Relaxed structures: SnSi3

In SnSi3, one Sn atom in 8 was replaced by Al, As or Bi. All runs used one cell of 32 atoms, in which the atoms and the lattice relaxed.

Al substituting for Sn in SnSi3 (C2/m), 1 in 8, relaxed in PBE:
32
Lattice="0 -7.8564 0 3.2755 -3.9282 -6.2522 11.9502 -3.9282 6.2622" pbc="T T T"
Si 2.955 -9.83 -5.093
Si 2.955 -5.883 -5.093
Sn 5.25 -10.073 -3.96
Sn 5.25 -5.64 -3.96
Sn 5.655 -7.856 -2.351
Al 5.628 -3.928 -2.006
Si 9.143 -9.827 -1.876
Si 1.575 -7.856 -1.871
Si 9.143 -5.886 -1.876
Si 1.566 -3.928 -1.88
Si 7.908 -11.785 -1.205
Si 7.942 -7.856 -1.168
Si 3.711 -7.856 -0.691
Si 11.254 -13.747 -0.649
Si 11.254 -9.822 -0.649
Si 3.655 -3.928 -0.636
Si 11.566 -7.856 0.65
Si 11.595 -11.785 0.656
Si 3.931 -5.909 0.659
Si 3.931 -1.947 0.659
Si 7.231 -7.856 1.134
Si 7.249 -3.928 1.115
Si 13.712 -11.785 1.888
Si 6.05 -9.827 1.867
Si 13.673 -7.856 1.865
Si 6.05 -5.886 1.867
Sn 9.568 -11.785 2.199
Sn 9.556 -7.856 2.209
Sn 9.999 -9.826 4.056
Sn 9.999 -5.887 4.056
Si 12.328 -9.819 5.12
Si 12.328 -5.894 5.12

As substituting for Sn in SnSi3 (C2/m), 1 in 8, relaxed in PBE:
32
Lattice="0 -7.9507 0 3.2682 -3.9754 -6.2449 11.8414 -3.9754 6.2117" pbc="T T T"
Si 2.925 -9.959 -5.085
Si 2.925 -5.942 -5.085
Sn 5.25 -9.964 -3.98
Sn 5.25 -5.937 -3.98
Sn 5.628 -7.951 -2.208
As 5.562 -3.975 -2.246
Si 9.044 -9.959 -1.899
Si 1.54 -7.951 -1.877
Si 9.044 -5.942 -1.899
Si 1.567 -3.975 -1.882
Si 7.785 -11.926 -1.206
Si 7.939 -7.951 -1.143
Si 11.16 -13.898 -0.675
Si 11.16 -9.955 -0.675
Si 3.625 -7.951 -0.659
Si 3.688 -3.975 -0.664
Si 11.504 -11.926 0.613
Si 11.454 -7.951 0.595
Si 3.951 -5.985 0.621
Si 3.951 -1.966 0.621
Si 7.202 -7.951 1.14
Si 7.134 -3.975 1.1
Si 13.605 -11.926 1.847
Si 13.557 -7.951 1.824
Si 6.017 -9.926 1.861
Si 6.017 -5.976 1.861
Sn 9.482 -11.926 2.147
Sn 9.513 -7.951 2.226
Sn 9.902 -9.967 4.007
Sn 9.902 -5.934 4.007
Si 12.237 -9.937 5.082
Si 12.237 -5.965 5.082

Bi substituting for Sn in SnSi3 (C2/m), 1 in 8, relaxed in PBE:
32
Lattice="0 -7.9866 0 3.2851 -3.9933 -6.2851 11.9528 -3.9933 6.2779" pbc="T T T"
Si 2.892 -9.982 -5.144
Si 2.892 -5.991 -5.144
Sn 5.237 -9.832 -4.114
Sn 5.237 -6.142 -4.114
Bi 5.653 -3.993 -2.314
Sn 5.667 -7.987 -2.156
Si 9.182 -9.979 -1.884
Si 1.531 -7.987 -1.887
Si 9.182 -5.994 -1.884
Si 1.534 -3.993 -1.861
Si 8.052 -11.98 -1.11
Si 8.015 -7.987 -1.135
Si 11.287 -13.977 -0.652
Si 11.287 -9.983 -0.652
Si 3.625 -7.987 -0.635
Si 3.612 -3.993 -0.594
Si 11.568 -11.98 0.633
Si 11.587 -7.987 0.635
Si 3.985 -6.001 0.641
Si 3.985 -1.985 0.641
Si 7.263 -7.987 1.154
Si 7.236 -3.993 1.151
Si 13.671 -11.98 1.869
Si 6.08 -9.977 1.885
Si 13.689 -7.987 1.89
Si 6.08 -5.996 1.885
Sn 9.574 -11.98 2.219
Sn 9.595 -7.987 2.225
Sn 9.991 -9.985 4.038
Sn 9.991 -5.988 4.038
Si 12.315 -9.985 5.131
Si 12.315 -5.988 5.131
